PbZnSe2 (R-3m)

This crystal was derived from PbZnS2 (R-3m; itself made from InTe by substitution) by replacing S by Se.

How was it computed?
Structure relaxed by PBE in the program VASP. Relaxed separately: the machine-learned potential PET-OMAD-S.

Computing times, on virtual CPUs of a shared server
Method | k-points | One run
PBE (VASP) | 12×12×12 | 3.1 min on 1 CPU
PET-OMAD-S | n/a | under 1 s on 1 CPU
One run is the wall time to compute the 4-atom cell from scratch, at fixed geometry with those k-points, plus any analysis of its bands, orbitals and charges, which differs between methods.

A machine-learned potential finds that this structure, once disturbed, distorts and gains at least 110 meV per atom. The density of states is a broadened average over interpolated bands, and can be 20% or more from the value at the Fermi level itself.

Where are the atoms?
The crystal is trigonal, R-3m (No. 166, hexagonal axes), with a = 4.067 Å, c = 20.353 Å. Its sites are Se 6c (0, 0, 0.2359); Zn 3b (0, 0, 1/2); Pb 3a (0, 0, 0).

What does the calculation predict?
Formation energy (eV/atom): PBE gives −0.450, PET-OMAD-S gives −0.455
Volume per atom (Å³): PBE gives 24.30, PET-OMAD-S gives 22.91
Bulk modulus (GPa): PET-OMAD-S gives 62
Density of states at E_F (states/eV per atom): PBE gives 0.04

It has no band gap in PBE, and the states at the Fermi level are mainly Se p and Zn s.

What is known of its stability?
At 0 K, PET-OMAD-S finds no imaginary vibration in a supercell of 16 atoms.